Nb3VZn2C2 (P3m1)

Nb3VZn2C2 was derived from Nb3VGa2C2 (P3m1) by replacing Ga by Zn.

How was it computed?
Structure relaxed by r2SCAN in our DFT code. Also run on that structure: the hybrid HSE06 (our DFT code). Relaxed separately: PBEsol (our DFT code).

Computing times, on virtual CPUs of a shared AMD EPYC server
Method | k-points | One run
r2SCAN (our DFT code) | 13×13×3 | 63 s on 1 CPU
PBEsol (our DFT code) | 13×13×3 | 49 s on 1 CPU
TPSS (VASP) | 13×13×3 | not given
MS-B86bl (VASP) | 13×13×3 | not given
HSE06 (our DFT code) | 11×11×3 | 98 s on 6 CPUs
One run is the wall time to compute the 8-atom cell from scratch, at fixed geometry with those k-points, plus any analysis of its bands, orbitals and charges, which differs between methods.

The formation energy's elemental references include diamond-cubic C. HSE06 tends to make a metal's bands too wide and its moments too large, so a GGA is often nearer to measurement. The density of states is a broadened average over interpolated bands, and can be 20% or more from the value at the Fermi level itself.

Where are the atoms?
data_Nb3VZn2C2
_symmetry_space_group_name_H-M 'P3m1'
_symmetry_Int_Tables_number 156
_cell_length_a 3.088
_cell_length_b 3.088
_cell_length_c 13.464
_cell_angle_alpha 90
_cell_angle_beta 90
_cell_angle_gamma 120
loop_
_atom_site_label
_atom_site_fract_x
_atom_site_fract_y
_atom_site_fract_z
C1 0.6667 0.3333 0.421
C2 0.6667 0.3333 0.9059
V1 0.3333 0.6667 0.8321
Zn1 0 0 0.6774
Zn2 0.3333 0.6667 0.1645
Nb1 0 0 0.9995
Nb2 0 0 0.3303
Nb3 0.3333 0.6667 0.5121

What is known of its stability?
At 0 K, r2SCAN finds no imaginary vibration in a supercell of 400 atoms.

What does the calculation predict?
Property | Method and value
Formation energy (eV/atom) | r2SCAN gives −0.429, PBEsol gives −0.398
Volume per atom (Å³) | r2SCAN gives 13.90, PBEsol gives 13.63
Bulk modulus (GPa) | PBEsol gives 172
Density of states at E_F (states/eV per atom) | r2SCAN gives 0.42, HSE06 gives 0.30, PBEsol gives 0.46
Shear modulus (GPa) | PBEsol gives 99
Debye temperature from elasticity (K) | PBEsol gives 506

It has no band gap in r2SCAN, and the states at the Fermi level are mainly Nb d and V d. It has none in HSE06 either. The machine-learned potential SevenNet-0 disagrees on the shear modulus, giving 50 GPa.